Relaxed structures: CrS

Biaxial strain was applied to CrS in the (0001) plane. Positive strain is tensile. The atoms and the rest of the lattice relaxed, so that the only stress is the imposed one.

CrS (P63/mmc), spin-polarized, relaxed in PBEsol (VASP):
{"group": "P6_3/mmc", "cell": {"a": 3.295, "c": 5.659}, "sites": [["Cr", "2a", 0, 0, 0], ["S", "2c", "1/3", "2/3", 0.25]]}

CrS (P63/mmc), spin-polarized, relaxed in LDA (our DFT code):
{"group": "P6_3/mmc", "cell": {"a": 3.163, "c": 5.638}, "sites": [["Cr", "2a", 0, 0, 0], ["S", "2c", "1/3", "2/3", 0.25]]}

CrS (P63/mmc), spin-polarized, relaxed in BEEF-vdW (VASP):
{"group": "P6_3/mmc", "cell": {"a": 3.436, "c": 5.78}, "sites": [["Cr", "2a", 0, 0, 0], ["S", "2c", "1/3", "2/3", 0.25]]}

CrS (P63/mmc), spin-polarized, relaxed in r2SCAN (our DFT code):
{"group": "P6_3/mmc", "cell": {"a": 3.48, "c": 5.839}, "sites": [["Cr", "2a", 0, 0, 0], ["S", "2c", "1/3", "2/3", 0.25]]}

CrS (P63/mmc), -1.2% biaxial strain in the (0001) plane, spin-polarized, relaxed in PBEsol (VASP):
{"group": "P6_3/mmc", "cell": {"a": 3.256, "c": 5.71}, "sites": [["Cr", "2a", 0, 0, 0], ["S", "2c", "1/3", "2/3", 0.25]]}

CrS (P63/mmc), -1.2% biaxial strain in the (0001) plane, spin-polarized, relaxed in LDA (our DFT code):
{"group": "P6_3/mmc", "cell": {"a": 3.125, "c": 5.677}, "sites": [["Cr", "2a", 0, 0, 0], ["S", "2c", "1/3", "2/3", 0.25]]}

CrS (P63/mmc), -1.2% biaxial strain in the (0001) plane, spin-polarized, relaxed in r2SCAN (our DFT code):
{"group": "P6_3/mmc", "cell": {"a": 3.438, "c": 5.869}, "sites": [["Cr", "2a", 0, 0, 0], ["S", "2c", "1/3", "2/3", 0.25]]}

CrS (P63/mmc), +1.2% biaxial strain in the (0001) plane, spin-polarized, relaxed in PBEsol (VASP):
{"group": "P6_3/mmc", "cell": {"a": 3.335, "c": 5.608}, "sites": [["Cr", "2a", 0, 0, 0], ["S", "2c", "1/3", "2/3", 0.25]]}

CrS (P63/mmc), +1.2% biaxial strain in the (0001) plane, spin-polarized, relaxed in LDA (our DFT code):
{"group": "P6_3/mmc", "cell": {"a": 3.201, "c": 5.601}, "sites": [["Cr", "2a", 0, 0, 0], ["S", "2c", "1/3", "2/3", 0.25]]}

CrS (P63/mmc), +1.2% biaxial strain in the (0001) plane, spin-polarized, relaxed in r2SCAN (our DFT code):
{"group": "P6_3/mmc", "cell": {"a": 3.521, "c": 5.807}, "sites": [["Cr", "2a", 0, 0, 0], ["S", "2c", "1/3", "2/3", 0.25]]}

CrS (P63/mmc), +2.4% biaxial strain in the (0001) plane, spin-polarized, relaxed in PBEsol (VASP):
{"group": "P6_3/mmc", "cell": {"a": 3.374, "c": 5.556}, "sites": [["Cr", "2a", 0, 0, 0], ["S", "2c", "1/3", "2/3", 0.25]]}

CrS (P63/mmc), +2.4% biaxial strain in the (0001) plane, spin-polarized, relaxed in LDA (our DFT code):
{"group": "P6_3/mmc", "cell": {"a": 3.239, "c": 5.563}, "sites": [["Cr", "2a", 0, 0, 0], ["S", "2c", "1/3", "2/3", 0.25]]}

CrS (P63/mmc), +2.4% biaxial strain in the (0001) plane, spin-polarized, relaxed in BEEF-vdW (VASP):
{"group": "P6_3/mmc", "cell": {"a": 3.518, "c": 5.744}, "sites": [["Cr", "2a", 0, 0, 0], ["S", "2c", "1/3", "2/3", 0.25]]}

CrS (P63/mmc), +2.4% biaxial strain in the (0001) plane, spin-polarized, relaxed in r2SCAN (our DFT code):
{"group": "P6_3/mmc", "cell": {"a": 3.563, "c": 5.775}, "sites": [["Cr", "2a", 0, 0, 0], ["S", "2c", "1/3", "2/3", 0.25]]}

CrS (P63/mmc), +2.4% biaxial strain in the (0001) plane, other dimensions held, spin-polarized, relaxed in PBEsol (VASP):
{"group": "P6_3/mmc", "cell": {"a": 3.374, "c": 5.659}, "sites": [["Cr", "2a", 0, 0, 0], ["S", "2c", "1/3", "2/3", 0.25]]}

CrS (P63/mmc), +2.4% biaxial strain in the (0001) plane, other dimensions held, spin-polarized, relaxed in LDA (our DFT code):
{"group": "P6_3/mmc", "cell": {"a": 3.239, "c": 5.637}, "sites": [["Cr", "2a", 0, 0, 0], ["S", "2c", "1/3", "2/3", 0.25]]}

CrS (P63/mmc), +2.4% biaxial strain in the (0001) plane, other dimensions held, spin-polarized, relaxed in r2SCAN (our DFT code):
{"group": "P6_3/mmc", "cell": {"a": 3.563, "c": 5.838}, "sites": [["Cr", "2a", 0, 0, 0], ["S", "2c", "1/3", "2/3", 0.25]]}
